Na3Cr6Ag2O12 (P-1)

The starting structure is that of Na5Ni6O12 (P-1), with Ni replaced by Cr, and the Na on one of its sites replaced by Ag.

VASP relaxed the atoms and the lattice in PBE+U, with PBE PAW potentials (O, Na_pv, Cr_pv, Ag), a 520 eV cutoff, Gaussian smearing of 0.05 eV, U = 3.7 eV on Cr d and 4×4×4 k-points along the computed cell's own vectors. r2SCAN was run once at that geometry, with no U, from the same starting spins. Its potential for Cr has the 3p shell in the core. The spins are collinear and spin–orbit coupling is left out, so no moment has an orbital part. An atom's moment is the part within a sphere round it, so the atoms' moments needn't add up to the cell's. In a test, such moments on V to Ni lay typically 0.2 to 0.4 μB from measured ordered moments. In a test, a search of spin orders like the one below ended with antiparallel spins for three in four known antiferromagnets, and with parallel ones for seven in eight ferromagnets.

Computing times, on virtual CPUs of a shared server
Method | k-points | Work | Runs | Total CPU time
PBE+U (VASP) | 4×4×4 | 1 cell of 23 atoms, relaxed | 7 | 5.6 h
r2SCAN (VASP) | 4×4×4 | 1 cell of 23 atoms, fixed geometry | 1 | 83 min
A total includes any relaxation, mostly from another method's geometry, and further runs for band edges, spin states, other properties or references, whose cells and meshes can differ.

In a metal, r2SCAN tends to overstate moments. The PBE+U formation energy is against the pure elements, each relaxed by the same method but with no U on Cr. It includes the fitted corrections of Wang et al. (2021) that the Materials Project uses: −0.687 eV for each O and −1.999 eV for each Cr. In a test on known compounds, such values lay typically 0.05 eV per atom from measured enthalpies, and over 0.18 in one case of ten. It doesn't show whether the crystal is stable against other compounds.

Net spin moment of the 23-atom cell: PBE+U gives 17.00 μB, r2SCAN gives 16.99 μB
Formation energy: PBE+U gives −1.971 eV/atom
Volume: PBE+U gives 11.56 Å³ per atom

In PBE+U the state given has parallel spins, and no gap or one of under 0.1 eV. Its spins started with sizes of 4 μB on Cr. The crystal was first relaxed from a start with parallel spins, and two other patterns of signs were then tried at that geometry. The first state is the one given. The nearest other had antiparallel spins that don't cancel, with a net moment of 1.00 μB for this cell, and lay 22 meV per atom of Cr above it. An order that wasn't tried may lie lower. The relaxation kept the symmetry of the atoms and their starting spins. Any distortions of under 0.02 Å were then averaged out.

The crystal is triclinic, P-1 (No. 2), with a = 6.084 Å, b = 7.029 Å, c = 7.201 Å, α = 68.5°, β = 68.2°, γ = 80.4°. These and the sites are of the conventional cell, and the computed one has 23 atoms.

Element | Site | Position | Spin moment in PBE+U (μB) | Spin moment in r2SCAN (μB)
O | 2i | 0.7523, 0.1866, 0.1292 | −0.08 | −0.02
O | 2i | 0.4162, 0.4778, 0.2088 | −0.05 | −0.02
O | 2i | 0.0912, 0.5189, 0.7949 | −0.11 | −0.06
O | 2i | 0.2532, 0.1899, 0.1246 | −0.06 | −0.02
O | 2i | 0.5771, 0.1461, 0.5461 | −0.05 | −0.02
O | 2i | 0.0795, 0.1359, 0.5474 | −0.11 | −0.05
Na | 2i | 0.3205, 0.8246, 0.1780 | 0.00 | 0.00
Na | 1h | 1/2, 1/2, 1/2 | 0.00 | 0.00
Cr | 2i | 0.4152, 0.1675, 0.3359 | 2.96 | 2.86
Cr | 2i | 0.9144, 0.1745, 0.3383 | 2.94 | 2.82
Cr | 2i | 0.2514, 0.5005, 0.0041 | 2.94 | 2.83
Ag | 2i | 0.1595, 0.1762, 0.8239 | −0.12 | −0.04